Tetragonal Tm4Zr5Ni2P4 from first principles

The starting structure is that of Zr9Co2P4 (P4/mbm), with the Zr on one of its sites replaced by Tm, and Co replaced by Ni.

VASP relaxed the atoms and the lattice in PBE, with PBE PAW potentials (P, Ni_pv, Zr_sv, Tm_3), a 520 eV cutoff, Gaussian smearing of 0.1 eV and 2×2×7 k-points along the computed cell's own vectors. The spins are collinear and spin–orbit coupling is left out, so no moment has an orbital part. An atom's moment is the part within a sphere round it, so the atoms' moments needn't add up to the cell's.

Computing times, on virtual CPUs of a shared server
Method | k-points | Work | Runs | Total CPU time
PBE (VASP) | 2×2×7 | 1 cell of 30 atoms, relaxed | 5 | 8.9 h
A total includes any relaxation, mostly from another method's geometry, and further runs for band edges, spin states, other properties or references, whose cells and meshes can differ.

The 4f electrons of Tm are frozen in the core, as in Tm³⁺, so no computed moment includes theirs. By Hund's rules the free ion has 7 μB, from spin and orbit together, and a crystal's field can lower that. The PBE formation energy is against the pure elements, each relaxed by the same method, and has no fitted corrections. In a test on known compounds, such values lay typically 0.05 eV per atom from measured enthalpies, and over 0.18 in one case of ten. It doesn't show whether the crystal is stable against other compounds.

The crystal is tetragonal (P4/mbm). Its 30-atom cell in JSON:
{"lattice_angstrom": [[12.3581, 0.0, 0.0], [0.0, 12.3581, 0.0], [0.0, 0.0, 3.7664]], "species": ["P", "P", "P", "P", "P", "P", "P", "P", "Ni", "Ni", "Ni", "Ni", "Zr", "Zr", "Zr", "Zr", "Zr", "Zr", "Zr", "Zr", "Zr", "Zr", "Tm", "Tm", "Tm", "Tm", "Tm", "Tm", "Tm", "Tm"], "fractional": [[0.0531, 0.2305, 0.0], [0.9469, 0.7695, 0.0], [0.2305, 0.9469, 0.0], [0.5531, 0.2695, 0.0], [0.7695, 0.0531, 0.0], [0.4469, 0.7305, 0.0], [0.7305, 0.5531, 0.0], [0.2695, 0.4469, 0.0], [0.7419, 0.2419, 0.0], [0.2581, 0.7581, 0.0], [0.2419, 0.2581, 0.0], [0.7581, 0.7419, 0.0], [0.6167, 0.1167, 0.5], [0.3833, 0.8833, 0.5], [0.1167, 0.3833, 0.5], [0.8833, 0.6167, 0.5], [0.0, 0.0, 0.0], [0.5, 0.5, 0.0], [0.092, 0.592, 0.0], [0.908, 0.408, 0.0], [0.592, 0.908, 0.0], [0.408, 0.092, 0.0], [0.1833, 0.1086, 0.5], [0.8167, 0.8914, 0.5], [0.1086, 0.8167, 0.5], [0.6833, 0.3914, 0.5], [0.8914, 0.1833, 0.5], [0.3167, 0.6086, 0.5], [0.6086, 0.6833, 0.5], [0.3914, 0.3167, 0.5]]}

Spin moments in μB, without the 4f electrons of Tm, in the same order of atoms:
PBE: 0.00 0.00 0.00 0.00 0.00 0.00 0.00 0.00 0.00 0.00 0.00 0.00 0.00 0.00 0.00 0.00 0.00 0.00 0.00 0.00 0.00 0.00 0.00 0.00 0.00 0.00 0.00 0.00 0.00 0.00

Net spin moment of the 30-atom cell, without the 4f electrons of Tm: PBE gives 0.00 μB
Formation energy: PBE gives −0.927 eV/atom
Volume: PBE gives 19.17 Å³ per atom

In PBE the state given has no atom with a moment of 0.1 μB or more, and no gap or one of under 0.1 eV. Its spins started with sizes of 1.5 μB on Ni. The crystal was first relaxed from a start with parallel spins, and two other patterns of signs were then tried at that geometry. Both ended with much the same moments as the first. An order that wasn't tried may lie lower. The relaxation kept the symmetry of the atoms and their starting spins. Any distortions of under 0.02 Å were then averaged out.